Relaxed structures: W3MoTe8

A uniaxial stress strained W3MoTe8 along [001]. Positive strain is tensile. Indices refer to the conventional cell of the ordered crystal (Pm). The atoms and the rest of the lattice relaxed, so that the only stress is the imposed one.

W3MoTe8 (Pm), +0.75% uniaxial strain along [001], relaxed in PBE+D3(BJ) (VASP):
{"group": "Pm", "cell": {"a": 6.275, "b": 3.482, "c": 13.572, "beta": 90.08}, "sites": [["Mo", "1a", 0.039, 0, 0.9844], ["Te", "1a", 0.2094, 0, 0.5991], ["Te", "1a", 0.2982, 0, 0.1457], ["Te", "1a", 0.645, 0, 0.8864], ["Te", "1a", 0.8579, 0, 0.3381], ["Te", "1b", 0.1421, 0.5, 0.8388], ["Te", "1b", 0.3545, 0.5, 0.3864], ["Te", "1b", 0.7025, 0.5, 0.647], ["Te", "1b", 0.7907, 0.5, 0.0985], ["W", "1a", 0.6041, 0, 0.5005], ["W", "1b", 0.3969, 0.5, 0.9999], ["W", "1b", 0.9597, 0.5, 0.4847]]}

W3MoTe8 (Pm), +1.5% uniaxial strain along [001], relaxed in PBE+D3(BJ) (VASP):
{"group": "Pm", "cell": {"a": 6.268, "b": 3.479, "c": 13.671, "beta": 91.34}, "sites": [["Mo", "1a", 0.0521, 0, 0.984], ["Te", "1a", 0.2016, 0, 0.5989], ["Te", "1a", 0.3168, 0, 0.1449], ["Te", "1a", 0.6529, 0, 0.8866], ["Te", "1a", 0.8386, 0, 0.339], ["Te", "1b", 0.1486, 0.5, 0.8395], ["Te", "1b", 0.3356, 0.5, 0.387], ["Te", "1b", 0.6966, 0.5, 0.6462], ["Te", "1b", 0.8095, 0.5, 0.0977], ["W", "1a", 0.5913, 0, 0.5005], ["W", "1b", 0.4105, 0.5, 0.0001], ["W", "1b", 0.9459, 0.5, 0.4849]]}

W3MoTe8 (Pm), +2.25% uniaxial strain along [001], relaxed in PBE+D3(BJ) (VASP):
{"group": "Pm", "cell": {"a": 6.263, "b": 3.473, "c": 13.772, "beta": 91.55}, "sites": [["Mo", "1a", 0.0529, 0, 0.9841], ["Te", "1a", 0.2017, 0, 0.5986], ["Te", "1a", 0.3187, 0, 0.1441], ["Te", "1a", 0.653, 0, 0.8869], ["Te", "1a", 0.8364, 0, 0.3399], ["Te", "1b", 0.1484, 0.5, 0.8405], ["Te", "1b", 0.3335, 0.5, 0.3872], ["Te", "1b", 0.6971, 0.5, 0.6452], ["Te", "1b", 0.8113, 0.5, 0.0975], ["W", "1a", 0.5903, 0, 0.5004], ["W", "1b", 0.4116, 0.5, 0.0002], ["W", "1b", 0.9449, 0.5, 0.4849]]}

W3MoTe8 (Pm), +2.25% uniaxial strain along [001], other dimensions held, relaxed in PBE+D3(BJ) (VASP):
{"group": "Pm", "cell": {"a": 6.282, "b": 3.487, "c": 13.774, "beta": 90.06}, "sites": [["Mo", "1a", 0.0582, 0, 0.9844], ["Te", "1a", 0.1904, 0, 0.5977], ["Te", "1a", 0.3158, 0, 0.1437], ["Te", "1a", 0.6638, 0, 0.8876], ["Te", "1a", 0.8401, 0, 0.3401], ["Te", "1b", 0.1601, 0.5, 0.841], ["Te", "1b", 0.3357, 0.5, 0.3876], ["Te", "1b", 0.6848, 0.5, 0.6449], ["Te", "1b", 0.8096, 0.5, 0.0972], ["W", "1a", 0.5854, 0, 0.5005], ["W", "1b", 0.4156, 0.5, 0], ["W", "1b", 0.9406, 0.5, 0.4846]]}
